Relaxed structures: SiO2

One point defect at a time was put into SiO2: O vacancy (site 2 of 3); Si vacancy (site 1 of 2); O interstitial. The perfect cell has 36 atoms. Its lattice was held, and the atoms relaxed.

SiO2 (P-1), relaxed in PBEsol (VASP):
{"group": "P-1", "cell": {"a": 4.928, "b": 7.372, "c": 7.417, "alpha": 94.07, "beta": 109.41, "gamma": 109.53}, "sites": [["O", "2i", 0.035, 0.2637, 0.6899], ["O", "2i", 0.0975, 0.9418, 0.8115], ["O", "2i", 0.1558, 0.4418, 0.3115], ["O", "2i", 0.3351, 0.2771, 0.0683], ["O", "2i", 0.4186, 0.7637, 0.1898], ["O", "2i", 0.4896, 0.2228, 0.4318], ["Si", "2i", 0.2212, 0.25, 0.25], ["Si", "2i", 0.2582, 0.1791, 0.8455], ["Si", "2i", 0.2663, 0.6791, 0.3454]]}

A neutral O vacancy (site 2 of 3) in SiO2 (P-1), 36-atom cell, relaxed in PBEsol (VASP):
35
Lattice="6.9484 -2.4641 0.015 1.4182 2.4641 6.8499 0 -9.8566 0" pbc="T T T"
O 5.074 -3.154 0.323
O 5.269 -8.487 0.618
Si 1.429 -8.636 1.09
Si 1.482 -3.79 1.174
O 6.784 -11.274 1.365
O 1.848 -7.09 1.377
O 1.753 -2.213 1.446
O 6.947 -6.696 1.676
Si 5.503 -2.369 1.679
Si 5.616 -7.596 1.963
O 2.585 -4.637 2.018
O 2.274 -9.569 2.117
O 4.382 -6.535 2.116
O 4.253 -1.434 2.12
Si 2.819 -6.206 2.349
Si 2.665 -1.258 2.4
O 5.872 -3.399 2.893
O 2.42 -6.448 3.901
O 2.336 -1.572 3.95
Si 5.626 -8.504 4.228
O 6.127 -10.039 4.505
Si 5.61 -3.628 4.489
O 4.051 -8.402 4.666
O 4.032 -3.444 4.791
O 6.037 -5.118 4.952
Si 2.825 -7.442 5.119
Si 2.761 -2.53 5.184
O 6.487 -7.628 5.319
O 6.483 -2.613 5.398
O 1.543 -3.522 5.546
O 1.553 1.491 5.479
Si 6.894 -1.072 5.645
Si 6.909 -6.156 5.851
O 3.236 -6.545 6.41
O 3.102 -1.571 6.441

A neutral Si vacancy (site 1 of 2) in SiO2 (P-1), 36-atom cell, spin-polarized, relaxed in PBEsol (VASP):
35
Lattice="6.9484 -2.4641 0.015 1.4182 2.4641 6.8499 0 -9.8566 0" pbc="T T T"
O 5.253 -3.348 0.335
O 5.298 -8.395 0.504
Si 1.361 -3.678 1.144
Si 1.411 -8.584 1.186
O 6.783 -11.327 1.369
O 1.673 -2.102 1.369
O 1.679 -7.027 1.56
Si 5.508 -2.423 1.649
O 6.813 -6.487 1.663
Si 5.493 -7.407 1.792
O 4.243 -6.39 1.821
O 4.216 -1.486 1.887
O 2.426 -4.532 2.033
O 2.31 -9.526 2.163
Si 2.749 -6.087 2.344
Si 2.684 -1.242 2.325
O 5.782 -3.397 2.923
O 5.619 -8.326 3.193
O 2.69 -6.314 3.941
O 2.448 -1.659 3.864
Si 5.655 -3.657 4.517
O 6.067 -0.752 4.462
O 5.995 -5.209 4.841
O 4.321 -8.287 4.933
O 4.142 -3.383 5.015
Si 2.992 -7.291 5.189
Si 2.761 -2.557 5.166
O 6.407 -7.769 5.376
O 1.527 -3.6 5.389
O 6.781 -2.812 5.369
O 1.711 1.594 5.429
Si 6.89 -6.213 5.749
Si 7.085 -1.216 5.657
O 2.9 -1.552 6.425
O 3.277 -6.375 6.494

A neutral O interstitial in SiO2 (P-1), 36-atom cell, relaxed in PBEsol (VASP):
37
Lattice="6.9484 -2.4641 0.015 1.4182 2.4641 6.8499 0 -9.8566 0" pbc="T T T"
O 5.153 -8.181 0.466
O 5.131 -3.247 0.514
Si 1.337 -8.37 0.67
O 1.756 -6.835 0.996
Si 1.427 -3.668 1.106
O 2.58 -9.318 1.247
O 6.838 -11.203 1.301
O 6.778 -6.266 1.368
O 1.89 -2.132 1.352
Si 5.523 -7.232 1.722
Si 5.602 -2.307 1.749
O 4.234 -6.3 2.035
Si 2.631 -6.149 2.197
O 2.26 -4.572 2.18
O 4.337 -1.402 2.203
Si 2.746 -1.348 2.494
O 2.273 0.232 2.666
O 5.906 -8.165 2.994
O 6.048 -3.237 3.002
O 2.153 -6.832 3.574
O 2.364 -1.87 3.967
Si 5.581 -8.575 4.529
Si 5.709 -3.683 4.524
O 6.212 -5.212 4.716
O 4.006 -8.357 4.821
O 4.121 -3.62 4.837
O 5.986 -0.271 4.789
Si 2.662 -7.479 4.962
Si 2.848 -2.714 5.253
O 6.462 -7.69 5.57
O 1.605 -3.67 5.643
O 6.476 -2.737 5.599
O 1.503 1.424 5.555
Si 6.945 -6.165 5.812
Si 6.86 -1.181 5.825
O 2.902 -6.204 5.946
O 3.219 -1.67 6.445
